Relaxed structures: NiGe

In NiGe, every Ni atom was replaced by Co, Zr or Pd. Each began in the structure of NiGe, and the atoms and the lattice relaxed within its symmetry.

CoGe (Pnma), relaxed in PBEsol (Quantum ESPRESSO):
{"group": "Pnma", "cell": {"a": 5.362, "b": 3.124, "c": 6.037}, "sites": [["Co", "4c", 0.0046, 0.25, 0.7999], ["Ge", "4c", 0.1957, 0.25, 0.4325]]}

ZrGe (Cmcm), relaxed in PBEsol (Quantum ESPRESSO):
{"group": "Cmcm", "cell": {"a": 3.764, "b": 6.505, "c": 6.787}, "sites": [["Ge", "4c", 0, 0.1664, 0.75], ["Zr", "4b", 0, 0.5, 0]]}

PdGe (Pnma), held on the lattice of NiGe, relaxed in PBEsol (Quantum ESPRESSO):
{"group": "Pnma", "cell": {"a": 5.316, "b": 3.438, "c": 5.73}, "sites": [["Ge", "4c", 0.1705, 0.25, 0.4143], ["Pd", "4c", 0.0154, 0.25, 0.8189]]}
